Relaxed structures: B3P2As

In B3P2As, a fraction x of the As atoms was replaced by Sb. Every composition used one cell of 12 atoms with 2 of these sites, and the atoms and the lattice relaxed.

B3P2As (I-4m2), relaxed in PBEsol (VASP):
{"group": "I-4m2", "cell": {"a": 3.256, "c": 13.829}, "sites": [["As", "2c", 0, 0.5, 0.25], ["B", "2a", 0, 0, 0], ["B", "4e", 0, 0, 0.339], ["P", "4f", 0, 0.5, 0.5811]]}
